Relaxed structures: PtSn

In PtSn, every Pt atom was replaced by Ga, Ir or Au. Each began in the structure of PtSn, and the atoms and the lattice relaxed within its symmetry.

GaSn (P63/mmc), relaxed in PBE (VASP):
{"group": "P6_3/mmc", "cell": {"a": 4.411, "c": 5.938}, "sites": [["Ga", "2a", 0, 0, 0], ["Sn", "2c", "1/3", "2/3", 0.25]]}

IrSn (P63/mmc), relaxed in PBE (VASP):
{"group": "P6_3/mmc", "cell": {"a": 4.033, "c": 5.66}, "sites": [["Ir", "2a", 0, 0, 0], ["Sn", "2c", "1/3", "2/3", 0.25]]}

AuSn (P63/mmc), held on the lattice of PtSn, relaxed in PBE (VASP):
{"group": "P6_3/mmc", "cell": {"a": 4.185, "c": 5.512}, "sites": [["Au", "2a", 0, 0, 0], ["Sn", "2c", "1/3", "2/3", 0.25]]}
